Relaxed structures: CePtAl4Ge2

One point defect at a time was put into CePtAl4Ge2: Al vacancy (4-fold site); Ce-on-Al antisite (4-fold site); Al interstitial. The perfect cell has 32 atoms. Its lattice was held, and the atoms relaxed.

CePtAl4Ge2 (R-3m), spin-polarized, relaxed in PBEsol (GPAW):
{"group": "R-3m", "cell": {"a": 4.18, "c": 31.165}, "sites": [["Al", "6c", 0, 0, 0.1907], ["Al", "6c", 0, 0, 0.4191], ["Ce", "3a", 0, 0, 0], ["Ge", "6c", 0, 0, 0.2778], ["Pt", "3b", 0, 0, 0.5]]}

A neutral Al vacancy (4-fold site) in CePtAl4Ge2 (R-3m), 32-atom cell, spin-polarized, relaxed in PBEsol (GPAW):
{"group": "R3m", "cell": {"a": 8.361, "c": 31.165}, "sites": [["Al", "3a", 0, 0, 0.188], ["Al", "3a", 0, 0, 0.5841], ["Al", "3a", 0, 0, 0.8077], ["Al", "9b", 0.1671, 0.3342, 0.9139], ["Al", "9b", 0.1676, 0.3351, 0.5242], ["Al", "9b", 0.1714, 0.3427, 0.7508], ["Al", "9b", 0.1729, 0.3458, 0.1402], ["Ce", "3a", 0, 0, 0.0024], ["Ce", "9b", 0.0004, 0.5002, 0.0008], ["Ge", "3a", 0, 0, 0.2781], ["Ge", "3a", 0, 0, 0.7223], ["Ge", "9b", 0.1679, 0.3359, 0.6124], ["Ge", "9b", 0.1742, 0.3485, 0.0562], ["Pt", "3a", 0, 0, 0.5052], ["Pt", "9b", 0.1667, 0.3335, 0.8326]]}

A neutral Ce-on-Al antisite (4-fold site) in CePtAl4Ge2 (R-3m), 32-atom cell, spin-polarized, relaxed in PBEsol (GPAW):
{"group": "R3m", "cell": {"a": 8.361, "c": 31.165}, "sites": [["Al", "3a", 0, 0, 0.1916], ["Al", "3a", 0, 0, 0.5823], ["Al", "3a", 0, 0, 0.8104], ["Al", "9b", 0.0008, 0.5004, 0.1908], ["Al", "9b", 0.0025, 0.5013, 0.4199], ["Al", "9b", 0.0066, 0.5033, 0.8097], ["Al", "9b", 0.1673, 0.3347, 0.9148], ["Ce", "3a", 0, 0, 0.4138], ["Ce", "3a", 0, 0, 0.9957], ["Ce", "9b", 0.1683, 0.3366, 0.3332], ["Ge", "3a", 0, 0, 0.2792], ["Ge", "3a", 0, 0, 0.7232], ["Ge", "9b", 0.0027, 0.5014, 0.2778], ["Ge", "9b", 0.0287, 0.5143, 0.7203], ["Pt", "3a", 0, 0, 0.5021], ["Pt", "9b", 0.1667, 0.3335, 0.8342]]}

A neutral Al interstitial in CePtAl4Ge2 (R-3m), 32-atom cell, spin-polarized, relaxed in PBEsol (GPAW):
{"group": "R3m", "cell": {"a": 8.361, "c": 31.165}, "sites": [["Al", "3a", 0, 0, 0.0828], ["Al", "3a", 0, 0, 0.3084], ["Al", "3a", 0, 0, 0.6118], ["Al", "3a", 0, 0, 0.6966], ["Al", "3a", 0, 0, 0.9204], ["Al", "9b", 0.0013, 0.5006, 0.0799], ["Al", "9b", 0.0155, 0.5077, 0.9159], ["Al", "9b", 0.1693, 0.3386, 0.0242], ["Al", "9b", 0.1741, 0.3483, 0.6441], ["Ce", "3a", 0, 0, 0.5041], ["Ce", "9b", 0.0011, 0.5006, 0.4998], ["Ge", "3a", 0, 0, 0.2194], ["Ge", "3a", 0, 0, 0.7783], ["Ge", "9b", 0.1686, 0.3373, 0.1108], ["Ge", "9b", 0.1695, 0.339, 0.5564], ["Pt", "3a", 0, 0, 0.0028], ["Pt", "9b", 0.1702, 0.3404, 0.3308]]}
